Al2GeSe (I-42d)

The starting structure is a calculated one from the Alexandria database (agm002789240).

Method
We optimised the atoms and lattice with plane-wave r2SCAN in our DFT code, keeping the symmetry. We then ran the hybrid HSE06 (VASP) on the result. For comparison we relaxed it with PBEsol (our DFT code) and the machine-learned potential SevenNet-0.

Computing times, on virtual CPUs of a shared AMD EPYC server
Method | k-points | One run
r2SCAN (our DFT code) | 6×6×6 | 49 s on 1 CPU
PBEsol (our DFT code) | 6×6×6 | 39 s on 1 CPU
rSCAN (GPAW) | 6×6×6 | not given
HSE06 (VASP) | 3×3×3 | not given
DD-RSH-CAM (VASP) | 3×3×3 | not given
SevenNet-0 | n/a | under 1 s on 1 CPU
One run is the wall time to compute the 8-atom cell from scratch, at fixed geometry with those k-points, plus any analysis of its bands, orbitals and charges, which differs between methods. One run of DD-RSH-CAM (VASP) leaves out the run for its permittivity.

Structure
The crystal is tetragonal, I-42d (No. 122), with a = 5.723 Å, c = 11.577 Å. Its sites are Al 8d (1/4, 0.268, 0.3750); Ge 4a (0, 0, 0); Se 4b (0, 0, 1/2). Al has 2 Ge at 2.43 and 2 Se at 2.55 Å.

Properties
Property | Method and value
Band gap (eV) | r2SCAN gives 1.55, HSE06 gives 1.85, PBEsol gives 1.14
Formation energy (eV/atom) | r2SCAN gives −0.439, PBEsol gives −0.315, SevenNet-0 gives −0.393
Volume per atom (Å³) | r2SCAN gives 23.70, PBEsol gives 23.62, SevenNet-0 gives 23.80
Mean static permittivity | r2SCAN gives 12.2
Bulk modulus (GPa) | PBEsol gives 60, SevenNet-0 gives 48
Harmonic-mean electron mass (m_e) | r2SCAN gives 0.337, PBEsol gives 0.325
Harmonic-mean hole mass (m_e) | r2SCAN gives 0.53, PBEsol gives 0.52
Long-wavelength refractive index | r2SCAN gives 3.04
Shear modulus (GPa) | PBEsol gives 31, SevenNet-0 gives 17
Debye temperature from elasticity (K) | PBEsol gives 338, SevenNet-0 gives 255
Highest TO phonon at Γ (cm⁻¹) | r2SCAN gives 395, PBEsol gives 386, SevenNet-0 gives 305

In r2SCAN the gap is indirect; the valence edge is mainly Ge p and Al p; the conduction edge is mainly Al p.

Stability
At 0 K, r2SCAN finds no imaginary vibration at the zone centre.